Computed properties of W2Mo2S7Se (Cm)

The starting structure is that of MoS2 (P6_3/mmc), with 1/2 of the Mo replaced by W and 1/8 of the S replaced by Se in one ordered arrangement.

How was it computed?
We optimised the atoms and lattice with plane-wave PBE+D3(BJ) in GPAW, keeping the symmetry. For comparison we relaxed it with the machine-learned potential MACE-MPA-0+D3(BJ).

Computing times, on virtual CPUs of a shared server
Method | k-points | One run
PBE+D3(BJ) (GPAW) | 8×5×8 | 6.2 min on 8 CPUs
MACE-MPA-0+D3(BJ) | n/a | under 1 s on 1 CPU
One run is the wall time to compute the 12-atom cell from scratch, at fixed geometry with those k-points, plus any analysis of its bands, orbitals and charges, which differs between methods.

Spin-orbit coupling is left out of the properties listed below, though the crystal holds W. The formation energy's elemental references include the S8 molecule.

Where are the atoms?
data_W2Mo2S7Se
_symmetry_space_group_name_H-M 'Cm'
_symmetry_Int_Tables_number 8
_cell_length_a 24.991
_cell_length_b 3.168
_cell_length_c 5.482
_cell_angle_alpha 90
_cell_angle_beta 102.64
_cell_angle_gamma 90
loop_
_atom_site_label
_atom_site_fract_x
_atom_site_fract_y
_atom_site_fract_z
S1 0.8095 0 0.1431
S2 0.1901 0 0.8568
S3 0.0616 0 0.7296
S4 0.3085 0 0.641
S5 0.69 0 0.3569
S6 0.4372 0 0.7702
S7 0.5617 0 0.228
Se1 0.9438 0 0.2773
Mo1 0.1258 0 0.4586
Mo2 0.8731 0 0.5427
W1 0.6259 0 0.9604
W2 0.3728 0 0.0356

What does the calculation predict?
Method | Band gap (eV) | Formation energy (eV/atom) | Volume per atom (Å³) | Bulk modulus (GPa)
PBE+D3(BJ) | 0.79 | −0.945 | 17.64 | n/a
MACE-MPA-0+D3(BJ) | n/a | −0.928 | 18.23 | 71

In PBE+D3(BJ) the gap is indirect; the valence edge is mainly Mo d, W d and S p; the conduction edge is mainly Mo d and W d. The tight-binding model GFN1-xTB disagrees on the band gap, giving 1.79 eV.

What is known of its stability?
At 0 K, MACE-MPA-0+D3(BJ) finds no imaginary vibration in a supercell of 48 atoms.